Relaxed structures: MgSnAs2

In MgSnAs2, one Sn atom in 8 was replaced by Al, Ga or In. All runs used one cell of 32 atoms, in which the atoms and the lattice relaxed.

Al substituting for Sn in MgSnAs2 (I-42d), 1 in 8, relaxed in PBE (VASP):
{"group": "I-4", "cell": {"a": 8.643, "c": 24.125}, "sites": [["Al", "2d", 0, 0.5, 0.75], ["As", "8g", 0.0001, 0.2504, 0.0635], ["As", "8g", 0.0006, 0.7381, 0.8081], ["As", "8g", 0.0017, 0.2475, 0.3124], ["As", "8g", 0.0025, 0.7484, 0.5629], ["Mg", "4e", 0, 0, 0.2474], ["Mg", "4f", 0, 0.5, 0.0007], ["Mg", "8g", 0.2431, 0.2489, 0.8729], ["Sn", "2a", 0, 0, 0], ["Sn", "2b", 0, 0, 0.5], ["Sn", "2c", 0, 0.5, 0.25], ["Sn", "8g", 0.2454, 0.748, 0.8732]]}

Ga substituting for Sn in MgSnAs2 (I-42d), 1 in 8, relaxed in PBE (VASP):
{"group": "I-4", "cell": {"a": 8.64, "c": 24.167}, "sites": [["As", "8g", 0.0001, 0.7497, 0.0634], ["As", "8g", 0.0006, 0.2613, 0.8086], ["As", "8g", 0.001, 0.2476, 0.3124], ["As", "8g", 0.0021, 0.7484, 0.5628], ["Ga", "2d", 0, 0.5, 0.75], ["Mg", "4e", 0, 0, 0.2478], ["Mg", "4f", 0, 0.5, 0.0007], ["Mg", "8g", 0.2448, 0.2493, 0.8733], ["Sn", "2a", 0, 0, 0], ["Sn", "2b", 0, 0, 0.5], ["Sn", "2c", 0, 0.5, 0.25], ["Sn", "8g", 0.2451, 0.7483, 0.8733]]}

In substituting for Sn in MgSnAs2 (I-42d), 1 in 8, relaxed in PBE (VASP):
{"group": "I-4", "cell": {"a": 8.666, "c": 24.353}, "sites": [["As", "8g", 0.0007, 0.7462, 0.061], ["As", "8g", 0.0007, 0.2486, 0.3123], ["As", "8g", 0.0008, 0.751, 0.5636], ["As", "8g", 0.001, 0.2489, 0.8133], ["In", "2d", 0, 0.5, 0.75], ["Mg", "4e", 0, 0, 0.2487], ["Mg", "4f", 0, 0.5, 0.5025], ["Mg", "8g", 0.2467, 0.7508, 0.1251], ["Sn", "2a", 0, 0, 0], ["Sn", "2b", 0, 0, 0.5], ["Sn", "2c", 0, 0.5, 0.25], ["Sn", "8g", 0.2473, 0.2485, 0.1253]]}
